Trigonal In7N2P2Sb3 from first principles

The starting structure is that of InP (F-43m), with 3/7 of the P replaced by Sb and 2/7 of the P replaced by N in one ordered arrangement.

Method
Structure relaxed by r2SCAN in the program VASP. Relaxed separately: PBEsol (VASP) and the machine-learned potential PET-OMat-S.

Computing times, on virtual CPUs of a shared Intel Xeon server
Method | k-points | One run
r2SCAN (VASP) | 9×9×9 | 9.8 min on 16 CPUs
PBEsol (VASP) | 9×9×9 | 13 min on 16 CPUs
PET-OMat-S | n/a | under 1 s on 1 CPU
One run is the wall time to compute the 14-atom cell from scratch, at fixed geometry with those k-points, plus any analysis of its bands, orbitals and charges, which differs between methods.

The formation energy's elemental references include orthorhombic P. The density of states is a broadened average over interpolated bands, and can be 20% or more from the value at the Fermi level itself.

Properties
Method | Formation energy (eV/atom) | Volume per atom (Å³) | Bulk modulus (GPa) | Density of states within 0.4 eV of E_F (states/eV per atom)
r2SCAN | 0.026 | 26.30 | n/a | 0.12
PBEsol | 0.147 | 25.85 | n/a | 0.15
PET-OMat-S | 0.134 | 27.10 | 47 | n/a

It has no band gap in r2SCAN.

Stability
At 0 K, PET-OMat-S finds a vibration that is very soft or unstable. In r2SCAN it is unstable against its elements.

Structure
data_In7N2P2Sb3
_symmetry_space_group_name_H-M 'R3m'
_symmetry_Int_Tables_number 160
_cell_length_a 4.175
_cell_length_b 4.175
_cell_length_c 73.18
_cell_angle_alpha 90
_cell_angle_beta 90
_cell_angle_gamma 120
loop_
_atom_site_label
_atom_site_fract_x
_atom_site_fract_y
_atom_site_fract_z
N1 0 0 0.4685
N2 0 0 0.1714
P1 0 0 0.76
P2 0 0 0.6026
In1 0 0 0.0035
In2 0 0 0.7258
In3 0 0 0.4391
In4 0 0 0.142
In5 0 0 0.8441
In6 0 0 0.5677
In7 0 0 0.2808
Sb1 0 0 0.0415
Sb2 0 0 0.8835
Sb3 0 0 0.3195